Computed properties of TaWSiC3 (P3m1)

TaWSiC3 was modelled from TaMoSiC3 (P3m1; itself made from SiC by substitution) by replacing Mo by W.

How was it computed?
Our DFT code relaxed the cell in r2SCAN, with our DFT code's soft PAW datasets, plane waves to 500 eV, Gaussian smearing of 0.1 eV. A copy was also relaxed with the hybrid HSE06 (our DFT code) and PBEsol (our DFT code).

Computing times, on virtual CPUs of a shared AMD EPYC server
Method | k-points | One run
r2SCAN (our DFT code) | 14×14×5 | 63 s on 1 CPU
PBEsol (our DFT code) | 14×14×5 | 45 s on 1 CPU
LAK (VASP) | 14×14×5 | not given
TM (VASP) | 14×14×5 | not given
HSE06 (our DFT code) | 11×11×4 | 41 s on 4 CPUs
HISS (our DFT code) | 11×11×4 | 50 s on 4 CPUs
RPA@PBEsol (VASP) | n/a | not given
One run is the wall time to compute the 6-atom cell from scratch, at fixed geometry with those k-points, plus any analysis of its bands, orbitals and charges, which differs between methods. The RPA's time for a cell covers about twenty starts of its program, on the primitive cell and several k-meshes, which count as one run.

The formation energy's elemental references include diamond-cubic C. HSE06 tends to make a metal's bands too wide and its moments too large, so a GGA is often nearer to measurement. The density of states is a broadened average over interpolated bands, and can be 20% or more from the value at the Fermi level itself.

What does the calculation predict?
Property | Method and value
Formation energy (eV/atom) | r2SCAN gives 0.128, HSE06 gives 0.226, PBEsol gives 0.221
Volume per atom (Å³) | r2SCAN gives 12.38, HSE06 gives 12.28, PBEsol gives 12.25
Bulk modulus (GPa) | HSE06 gives 240, PBEsol gives 232
Density of states at E_F (states/eV per atom) | r2SCAN gives 0.35, HSE06 gives 0.25, PBEsol gives 0.39
Shear modulus (GPa) | HSE06 gives 100, PBEsol gives 87
Debye temperature from elasticity (K) | HSE06 gives 465, PBEsol gives 434

It has no band gap in r2SCAN, and the states at the Fermi level are mainly W d and Ta d. It has none in HSE06 or HISS either.

What is known of its stability?
At 0 K, r2SCAN finds no imaginary vibration at the zone centre. In r2SCAN it is unstable against its elements. The RPA's numerical error is about 5 meV per atom in a crystal with a clear gap and 15 in one without (40 in a magnetic metal), or at times three times that, so it doesn't resolve smaller differences. In RPA@PBEsol (VASP), at the r2SCAN geometry and so with some strain energy, this crystal's formation energy from the elements is 0.229 eV/atom.

Where are the atoms?
The crystal is trigonal (P3m1). Its primitive cell in extended XYZ format, in Å:
6
Lattice="3.1851 0 0 -1.5925 2.7584 0 0 0 8.4568" pbc="T T T"
C 0 0 8.25
C 1.593 0.919 5.773
C 0 1.839 2.781
Si 0 0 6.331
W 1.593 0.919 3.648
Ta 0 1.839 0.703